Relaxed structures: Pb2CdSeTe2

Films of Pb2CdSeTe2 were cut with (100) or (110) faces. Each has the bulk's composition, and bare surfaces. Indices refer to the conventional cell of the ordered crystal (C2/m). The in-plane lattice was held at the bulk's, and all atoms relaxed.

Pb2CdSeTe2 (C2/m), relaxed in r2SCAN:
{"group": "C2/m", "cell": {"a": 14.734, "b": 4.429, "c": 12.643, "beta": 115.09}, "sites": [["Cd", "2a", 0, 0, 0], ["Cd", "2c", 0, 0, 0.5], ["Pb", "4i", 0.1653, 0.5, 0.8224], ["Pb", "4i", 0.1834, 0.5, 0.3485], ["Se", "4i", 0.1598, 0.5, 0.5788], ["Te", "4i", 0.0021, 0, 0.2727], ["Te", "4i", 0.1491, 0.5, 0.0743]]}

The (100) surface of Pb2CdSeTe2 (C2/m), 13.0 Å film, relaxed in HSE06:
24
Lattice="4.4252 0 0 0 12.6307 0 0 0 24.3105" pbc="T T F"
Se 0 3.01 5.928
Pb 0 0.185 6.276
Pb 0 6.359 6.668
Te 0 9.357 6.841
Cd 2.213 3.204 7.378
Te 2.213 0.313 8.354
Cd 2.213 9.89 8.555
Te 2.213 5.757 8.662
Te 0 9.531 10.842
Pb 0 0.219 11.119
Pb 0 6.165 11.268
Se 0 3.23 11.363
Se 2.213 0.069 12.947
Pb 2.213 9.765 13.043
Pb 2.213 3.08 13.191
Te 2.213 6.399 13.468
Te 0 10.173 15.648
Cd 0 6.04 15.756
Te 0 2.987 15.956
Cd 0 0.096 16.933
Te 2.213 6.573 17.469
Pb 2.213 9.572 17.642
Pb 2.213 3.115 18.035
Se 2.213 0.29 18.383

The (100) surface of Pb2CdSeTe2 (C2/m), 13.0 Å film, relaxed in PBEsol:
24
Lattice="4.3786 0 0 0 12.4619 0 0 0 24.3105" pbc="T T F"
Se 0 3.07 6.322
Pb 0 0.221 6.625
Pb 0 6.279 6.824
Te 0 9.305 6.85
Cd 2.189 3.181 7.809
Cd 2.189 9.726 8.611
Te 2.189 0.324 8.708
Te 2.189 5.841 8.864
Te 0 9.395 10.785
Se 0 3.183 11.12
Pb 0 0.187 11.322
Pb 0 6.156 11.301
Pb 2.189 3.069 12.989
Pb 2.189 9.562 13.009
Se 2.189 0.072 13.191
Te 2.189 6.323 13.525
Te 0 9.876 15.446
Te 0 2.932 15.602
Cd 0 5.991 15.699
Cd 0 0.074 16.501
Te 2.189 6.412 17.461
Pb 2.189 9.438 17.487
Pb 2.189 3.034 17.686
Se 2.189 0.185 17.988

The (100) surface of Pb2CdSeTe2 (C2/m), 13.0 Å film, relaxed in r2SCAN:
24
Lattice="4.4307 0 0 0 12.6425 0 0 0 24.3105" pbc="T T F"
Se 0 3.083 6.205
Pb 0 0.249 6.406
Pb 0 6.404 6.69
Te 0 9.417 6.802
Cd 2.215 3.242 7.673
Te 2.215 0.31 8.495
Cd 2.215 9.885 8.553
Te 2.215 5.914 8.724
Te 0 9.536 10.818
Pb 0 0.204 11.231
Se 0 3.233 11.222
Pb 0 6.213 11.274
Pb 2.215 9.732 13.037
Se 2.215 0.07 13.088
Pb 2.215 3.098 13.08
Te 2.215 6.409 13.492
Te 0 10.031 15.586
Te 0 2.993 15.816
Cd 0 6.06 15.757
Cd 0 0.061 16.638
Te 2.215 6.528 17.508
Pb 2.215 9.541 17.621
Pb 2.215 3.054 17.905
Se 2.215 0.22 18.105

The (110) surface of Pb2CdSeTe2 (C2/m), 8.3 Å film, relaxed in HSE06:
24
Lattice="7.7082 -0.0177 0 -2.5424 11.5437 0 0 0 20.0595" pbc="T T F"
Pb 2.42 8.99 6.45
Te 6.953 0.425 6.559
Pb 0.328 3.359 6.74
Se 1.097 6.461 6.708
Te 3.188 2.861 7.558
Te 4.856 7.866 7.738
Cd 3.203 5.577 8.101
Cd -1.657 10.583 8.235
Te 1.007 10.013 8.974
Pb 5.323 1.29 9.113
Se 6.813 3.878 9.287
Pb -0.124 6.84 9.278
Pb 1.494 2.968 10.782
Se 2.265 5.912 10.772
Pb 3.755 8.5 10.946
Te -2.18 11.338 11.086
Cd 0.484 10.768 11.825
Cd 5.874 4.213 11.959
Te 4.221 1.924 12.321
Te 5.89 6.929 12.501
Pb 1.042 6.449 13.319
Se 0.273 3.347 13.352
Te 2.124 9.365 13.5
Pb 6.658 0.8 13.609

The (110) surface of Pb2CdSeTe2 (C2/m), 8.3 Å film, relaxed in PBEsol:
24
Lattice="7.5377 -0.0016 0 -2.4623 11.3831 0 0 0 20.0595" pbc="T T F"
Pb 2.438 8.918 6.496
Te 6.716 0.416 6.596
Se 1.086 6.337 6.733
Pb 0.268 3.398 6.787
Te 3.079 2.745 7.625
Te 4.856 7.721 7.717
Cd 3.186 5.464 8.105
Cd -1.599 10.424 8.22
Te 1.03 9.845 9.036
Pb 5.218 1.241 9.222
Se 6.542 3.887 9.299
Pb -0.075 6.753 9.36
Pb 1.435 2.926 10.7
Se 2.355 5.79 10.761
Pb 3.679 8.436 10.838
Te -2.133 11.217 11.024
Cd 0.496 10.638 11.84
Cd 5.712 4.213 11.954
Te 4.041 1.956 12.343
Te 5.819 6.932 12.434
Se 0.274 3.341 13.326
Pb 1.092 6.28 13.272
Te 2.181 9.261 13.464
Pb 6.459 0.759 13.564

The (110) surface of Pb2CdSeTe2 (C2/m), 8.3 Å film, relaxed in r2SCAN:
24
Lattice="7.696 -0.0167 0 -2.5369 11.5586 0 0 0 20.0595" pbc="T T F"
Pb 2.423 8.997 6.445
Te 6.947 0.428 6.566
Pb 0.302 3.383 6.735
Se 1.107 6.465 6.725
Te 3.177 2.857 7.52
Te 4.876 7.865 7.722
Cd 3.229 5.57 8.11
Cd -1.647 10.585 8.235
Te 1.024 10.026 8.98
Pb 5.299 1.295 9.114
Se 6.767 3.91 9.285
Pb -0.108 6.852 9.295
Pb 1.477 2.969 10.764
Se 2.298 5.894 10.774
Pb 3.766 8.509 10.946
Te -2.192 11.353 11.08
Cd 0.478 10.795 11.825
Cd 5.836 4.234 11.949
Te 4.189 1.939 12.337
Te 5.888 6.947 12.539
Se 0.261 3.356 13.334
Pb 1.067 6.438 13.325
Te 2.118 9.376 13.493
Pb 6.642 0.807 13.614
